Ba2GaSe (Cmcm)

The starting structure is a calculated one from the Alexandria database (agm005755865).

r2SCAN: meta-GGA DFT (VASP), gave the structure
PBEsol: plane-wave DFT (GPAW), relaxed for itself
PET-MAD-S 1.6: machine-learned potential, relaxed for itself

Computing times, on virtual CPUs of a shared Intel Xeon server
Method | k-points | One run
r2SCAN (VASP) | 8×7×7 | not given
r2SCAN (GPAW) | 8×7×7 | 10 min on 8 CPUs
PBEsol (GPAW) | 8×7×7 | 3.4 min on 6 CPUs
mBEEF (VASP) | 8×7×7 | not given
PET-MAD-S 1.6 | n/a | under 1 s on 1 CPU
One run is the wall time to compute the 8-atom cell from scratch, at fixed geometry with those k-points, plus any analysis of its bands, orbitals and charges, which differs between methods.

The density of states is a broadened average over interpolated bands, and can be 20% or more from the value at the Fermi level itself. The k-mesh alone can make changes of about 3% in the density of states, so its trend here is hardly resolved.

Method | Formation energy (eV/atom) | Volume per atom (Å³) | Bulk modulus (GPa) | Density of states at E_F (states/eV per atom)
r2SCAN | −1.387 | 37.12 | n/a | 0.63
PBEsol | −1.171 | 35.78 | n/a | 0.75
PET-MAD-S 1.6 | −1.435 | 36.61 | 31 | n/a

It has no band gap in r2SCAN, and the states at the Fermi level are mainly Ga p and Ba d.

At 0 K, PET-MAD-S 1.6 finds no imaginary vibration in a supercell of 32 atoms.

Orthorhombic, Cmcm (No. 63), with a = 4.779 Å, b = 27.326 Å, c = 4.549 Å
Ga 4c (0, 0.5253, 1/4)
Se 4c (0, 0.1910, 3/4)
Ba 4c (0, 0.0689, 3/4), 4c (0, 0.6888, 1/4)